Relaxed structures: WNbS3Se

A uniaxial stress strained a sheet of WNbS3Se in its plane, at right angles to a shortest lattice vector. Positive strain is tensile. The atoms and the rest of the lattice relaxed, so that the only stress is the imposed one.

A sheet of WNbS3Se, -1.5% uniaxial strain in its plane, at right angles to a shortest lattice vector, relaxed in PBE (VASP):
6
Lattice="0 3.3191 0 -5.6506 0 0 0 0 16.3224" pbc="T T F"
Se -3.791 0 6.496
S -0.913 1.66 6.716
W -0.001 0 8.247
Nb -2.839 1.66 8.248
S -3.794 0 9.776
S -0.906 1.66 9.789

A sheet of WNbS3Se, -0.75% uniaxial strain in its plane, at right angles to a shortest lattice vector, relaxed in PBE (VASP):
6
Lattice="0 3.3125 0 -5.6937 0 0 0 0 16.3224" pbc="T T F"
Se -3.822 0 6.501
S -0.92 1.656 6.718
W 0 0 8.247
Nb -2.856 1.656 8.248
S -3.826 0 9.771
S -0.913 1.656 9.786

A sheet of WNbS3Se, +0.75% uniaxial strain in its plane, at right angles to a shortest lattice vector, relaxed in PBE (VASP):
6
Lattice="0 3.2999 0 -5.7797 0 0 0 0 16.3224" pbc="T T F"
Se -3.883 0 6.509
S -0.935 1.65 6.723
W -5.778 0 8.247
Nb -2.892 1.65 8.249
S -3.888 0 9.762
S -0.926 1.65 9.781

A sheet of WNbS3Se, +1.5% uniaxial strain in its plane, at right angles to a shortest lattice vector, relaxed in PBE (VASP):
6
Lattice="0 3.294 0 -5.8228 0 0 0 0 16.3224" pbc="T T F"
Se -3.914 0 6.513
S -0.942 1.647 6.726
W -5.82 0 8.247
Nb -2.91 1.647 8.249
S -3.919 0 9.758
S -0.933 1.647 9.778

A sheet of WNbS3Se, +1.5% uniaxial strain in its plane, at right angles to a shortest lattice vector, other dimensions held, relaxed in PBE (VASP):
6
Lattice="0 3.3061 0 -5.8228 0 0 0 0 16.3224" pbc="T T F"
Se -3.914 0 6.516
S -0.942 1.653 6.727
W -5.821 0 8.247
Nb -2.91 1.653 8.249
S -3.919 0 9.755
S -0.932 1.653 9.777
